Relaxed structures: TiAl

Films of TiAl with (110) faces were cut to different thicknesses. Each has the bulk's composition, and bare surfaces. Indices refer to the conventional cell of the ordered crystal (P4/mmm). On the cubic axes of the simpler crystal in which Al and Ti aren't told apart, (110) is of the type {100}. The in-plane lattice was held at the bulk's, and all atoms relaxed.

The (110) surface of TiAl (P4/mmm), 4.0 Å film, relaxed in PBE:
4
Lattice="4.0661 0 0 0 3.9963 0 0 0 14.9968" pbc="T T F"
Ti 2.033 0 6.551
Al 0 1.998 6.567
Al 0 0 8.43
Ti 2.033 1.998 8.445

The (110) surface of TiAl (P4/mmm), 16.0 Å film, relaxed in PBE:
16
Lattice="4.0661 0 0 0 3.9963 0 0 0 26.9777" pbc="T T F"
Al 0 1.998 6.527
Ti 2.033 0 6.558
Al 0 0 8.468
Ti 2.033 1.998 8.518
Ti 2.033 0 10.503
Al 0 1.998 10.503
Al 0 0 12.497
Ti 2.033 1.998 12.488
Ti 2.033 0 14.49
Al 0 1.998 14.481
Al 0 0 16.475
Ti 2.033 1.998 16.475
Ti 2.033 0 18.46
Al 0 1.998 18.51
Ti 2.033 1.998 20.42
Al 0 0 20.451
